Relaxed structures: YAlO3

A uniaxial stress strained YAlO3 along [001]. Positive strain is tensile. Indices refer to the conventional cell of the ordered crystal (Pnma). The atoms and the rest of the lattice relaxed, so that the only stress is the imposed one.

YAlO3 (Pnma), -2% uniaxial strain along [001], relaxed in PBEsol (VASP):
{"group": "Pnma", "cell": {"a": 5.362, "b": 7.409, "c": 5.059}, "sites": [["Al", "4b", 0, 0, 0.5], ["O", "4c", 0.023, 0.75, 0.5855], ["O", "8d", 0.2035, 0.5456, 0.2017], ["Y", "4c", 0.06, 0.25, 0.9835]]}

YAlO3 (Pnma), -1% uniaxial strain along [001], relaxed in PBEsol (VASP):
{"group": "Pnma", "cell": {"a": 5.345, "b": 7.386, "c": 5.111}, "sites": [["Al", "4b", 0, 0, 0.5], ["O", "4c", 0.0231, 0.75, 0.5864], ["O", "8d", 0.2044, 0.5457, 0.2033], ["Y", "4c", 0.0577, 0.25, 0.9852]]}

YAlO3 (Pnma), +1% uniaxial strain along [001], relaxed in PBEsol (VASP):
{"group": "Pnma", "cell": {"a": 5.313, "b": 7.343, "c": 5.214}, "sites": [["Al", "4b", 0, 0, 0.5], ["O", "4c", 0.0232, 0.75, 0.5877], ["O", "8d", 0.206, 0.546, 0.206], ["Y", "4c", 0.0533, 0.25, 0.9883]]}

YAlO3 (Pnma), +2% uniaxial strain along [001], relaxed in PBEsol (VASP):
{"group": "Pnma", "cell": {"a": 5.297, "b": 7.323, "c": 5.266}, "sites": [["Al", "4b", 0, 0, 0.5], ["O", "4c", 0.0233, 0.75, 0.5882], ["O", "8d", 0.2067, 0.5461, 0.2071], ["Y", "4c", 0.0512, 0.25, 0.9897]]}

YAlO3 (Pnma), +2% uniaxial strain along [001], other dimensions held, relaxed in PBEsol (VASP):
{"group": "Pnma", "cell": {"a": 5.328, "b": 7.364, "c": 5.266}, "sites": [["Al", "4b", 0, 0, 0.5], ["O", "4c", 0.0243, 0.75, 0.5888], ["O", "8d", 0.2061, 0.5465, 0.2065], ["Y", "4c", 0.0527, 0.25, 0.9888]]}
